Crystal record: Li2HgFeF7 (Imma)

The starting structure is that of Na2ZnAlF7 (Imma), with Al replaced by Fe, Zn replaced by Hg, and Na replaced by Li.

VASP relaxed the atoms and the lattice in PBE+U, with PBE PAW potentials (Li_sv, F, Fe_pv, Hg), a 520 eV cutoff, Gaussian smearing of 0.05 eV, U = 5.3 eV on Fe d and 4×4×4 k-points along the computed cell's own vectors. r2SCAN was run once at that geometry, with no U, from the same starting spins. The spins are collinear and spin–orbit coupling is left out, so no moment has an orbital part. An atom's moment is the part within a sphere round it, so the atoms' moments needn't add up to the cell's. In a test, such moments on V to Ni lay typically 0.2 to 0.4 μB from measured ordered moments. In a test, a search of spin orders like the one below ended with antiparallel spins for three in four known antiferromagnets, and with parallel ones for seven in eight ferromagnets.

Computing times, on virtual CPUs of a shared Intel Xeon server
Method | k-points | Work | Runs | Total CPU time
PBE+U (VASP) | 4×4×4 | 1 cell of 22 atoms, relaxed | 4 | 2.6 h
r2SCAN (VASP) | 4×4×4 | 1 cell of 22 atoms, fixed geometry | 1 | 2 h
A total includes any relaxation, mostly from another method's geometry, and further runs for band edges, spin states, other properties or references, whose cells and meshes can differ.

A machine-learned potential finds that the relaxed structure, once disturbed, distorts and gains about 24 meV per atom or more. The atoms moved far, or the cell changed much in shape, as it relaxed. So its bonds may not be those of the starting structure. The PBE+U formation energy is against the pure elements, each relaxed by the same method but with no U on Fe. It includes the fitted corrections of Wang et al. (2021) that the Materials Project uses: −0.462 eV for each F and −2.256 eV for each Fe. In a test on known compounds, such values lay typically 0.05 eV per atom from measured enthalpies, and over 0.18 in one case of ten. It doesn't show whether the crystal is stable against other compounds.

The crystal is orthorhombic (Imma). Its 22-atom cell in extended XYZ format, in Å:
22
Lattice="-3.6012 5.5063 3.537 3.6012 -5.5063 3.537 3.6012 5.5063 -3.537" pbc="T T T"
Li 0 0 0
Li 1.801 2.753 1.769
Li -1.801 2.753 1.769
Li 0 5.506 0
F -1.39 4.142 3.181
F 0 0.511 5.373
F 2.211 4.142 0.356
F 0 6.017 1.701
F 1.39 1.364 3.181
F 3.601 -0.511 1.836
F 1.39 4.142 3.181
F 3.601 -2.753 3.078
F 0 8.259 0.459
F 4.991 1.364 0.356
F 2.211 6.871 -0.356
F 2.211 1.364 0.356
F 1.39 -1.364 3.893
F 3.601 4.995 -1.836
Fe 0 0 3.537
Fe 3.601 0 0
Hg 1.801 2.753 -1.769
Hg 1.801 -2.753 1.769

Spin moments in μB, in the same order of atoms:
PBE+U: 0.00 0.00 0.00 0.00 −0.07 0.08 0.07 −0.08 0.07 −0.08 −0.07 0.00 0.00 −0.07 0.07 −0.07 0.07 0.08 4.43 −4.43 0.00 0.00
r2SCAN: 0.00 0.00 0.00 0.00 −0.09 0.10 0.09 −0.10 0.09 −0.10 −0.09 0.00 0.00 −0.09 0.09 −0.09 0.09 0.10 4.29 −4.29 0.00 0.00

Net spin moment of the 22-atom cell: PBE+U gives 0.00 μB, r2SCAN gives 0.00 μB
Formation energy: PBE+U gives −2.537 eV/atom
Volume: PBE+U gives 12.75 Å³ per atom

In PBE+U the state given has antiparallel spins that cancel, and a gap at the computed k-points. Its spins started with sizes of 5 μB on Fe. The crystal was first relaxed from a start with parallel spins, and one other pattern of signs was then tried at that geometry. That lay 1 meV per atom of Fe below the first state, so it was relaxed in its turn and is the one given. The first had parallel spins, with a net moment of 10.00 μB for this cell. So small a difference leaves the true order open. The relaxation kept the symmetry of the atoms and their starting spins. Any distortions of under 0.02 Å were then averaged out.